Tetragonal Ca2LuGeN from first principles

This crystal was built from Ca2LaGeN (P4/mmm) by replacing La by Lu.

Method
r2SCAN: meta-GGA DFT (our DFT code), gave the structure
PBEsol: plane-wave DFT (our DFT code), relaxed for itself
SevenNet-0: machine-learned potential, relaxed for itself
BLYP: plane-wave DFT (VASP), relaxed for itself

Computing times, on virtual CPUs of a shared AMD EPYC server
Method | k-points | One run
r2SCAN (our DFT code) | 8×8×8 | 39 s on 1 CPU
r2SCAN (VASP) | 8×8×8 | not given
PBEsol (our DFT code) | 8×8×8 | 27 s on 1 CPU
BLYP (VASP) | 8×8×8 | not given
MVS (VASP) | 8×8×8 | not given
LAK (VASP) | 8×8×8 | not given
HSE06 (VASP) | 8×8×8 | not given
SevenNet-0 | n/a | under 1 s on 1 CPU
One run is the wall time to compute the 5-atom cell from scratch, at fixed geometry with those k-points, plus any analysis of its bands, orbitals and charges, which differs between methods. HSE06 (VASP) takes its exact exchange from every second k-point along each axis.

A machine-learned potential finds that this structure, once disturbed, distorts and gains at least 23 meV per atom. The density of states is a broadened average over interpolated bands, and can be 20% or more from the value at the Fermi level itself.

Structure
The crystal is tetragonal (P4/mmm). Its primitive cell in extended XYZ format, in Å:
5
Lattice="4.7178 0 0 0 4.7178 0 0 0 4.6285" pbc="T T T"
N 0 0 2.314
Ca 0 2.359 2.314
Ca 2.359 0 2.314
Ge 2.359 2.359 0
Lu 0 0 0

Properties
Property | r2SCAN | PBEsol | SevenNet-0 | BLYP
Formation energy (eV/atom) | −1.077 | −0.992 | −0.939 | −0.972
Volume per atom (Å³) | 20.60 | 20.17 | 20.85 | 21.68
Bulk modulus (GPa) | n/a | 78 | 80 | n/a
Density of states within 0.4 eV of E_F (states/eV per atom) | 0.06 | 0.09 | n/a | 0.09
Shear modulus (GPa) | n/a | 66 | 43 | n/a
Debye temperature from elasticity (K) | n/a | 411 | 339 | n/a

It has no band gap in r2SCAN, and the states at the Fermi level are mainly Lu d and Ge p. It has none in HSE06 either.

Stability
At 0 K, PBEsol finds no imaginary vibration at the zone centre, though SevenNet-0 finds it unstable, with imaginary vibration at the zone centre (down to 56i cm⁻¹).